Crystal record: Al2In2GaP5 (Pm)

Al2In2GaP5 was derived from In4GaP5 (R3m; itself made from InP by substitution) by replacing 50% of the In by Al in an ordered pattern.

How was it computed?
PBE: plane-wave DFT, gave the structure
HSE03: hybrid DFT, at the PBE geometry

Computing times, on virtual CPUs of a shared Intel Xeon (Granite Rapids) server
Method | k-points | One run
PBE | 6×3×2 | 4.1 min on 1 CPU
r2SCAN+D3(BJ)-ATM | 6×3×2 | 2.5 min on 1 CPU
HSE03 | 3×2×1 | 5.3 min on 1 CPU
One run is the wall time to compute the 20-atom cell from scratch, at fixed geometry with those k-points, plus any analysis of its bands, orbitals and charges, which differs between methods.

The formation energy's elemental references include orthorhombic P.

Where are the atoms?
The crystal is monoclinic (Pm). Its primitive cell in POSCAR format:
Al2In2GaP5
1.0
-2.0084 -3.4787 0
-6.0269 3.4796 0.0033
2.0156 -1.1637 -16.4137
P Ga Al In
10 2 4 4
Direct
0 0.9512 0.8479
0.5 0.4473 0.8434
0.5 0.0657 0.6544
0 0.5366 0.6541
0 0.1348 0.4585
0.5 0.6651 0.446
0 0.7377 0.2536
0.5 0.2632 0.2469
0.5 0.8629 0.0408
0 0.3353 0.0551
0.5 0.1007 0.7997
0 0.5999 0.7996
0 0.0019 0.9953
0 0.1983 0.6049
0 0.8006 0.3998
0 0.3999 0.2008
0.5 0.4963 0.9985
0.5 0.7037 0.6014
0.5 0.2989 0.4025
0.5 0.9 0.1968

What does the calculation predict?
Property | Method and value
Band gap (eV) | PBE gives 1.20, HSE03 gives 1.88
Formation energy (eV/atom) | PBE gives −0.419
Volume per atom (Å³) | PBE gives 22.94

In PBE the gap is direct in this ordered cell; the valence edge is mainly P p; the conduction edge is mainly Ga s and P s.

What is known of its stability?
At 0 K, the machine-learned potential MACE-MPA-0+D3(BJ) finds no imaginary vibration in a supercell of 80 atoms. Its PBE energy of mixing from In4GaP5 and Al4GaP5 in the R3m structure is +8 meV/atom.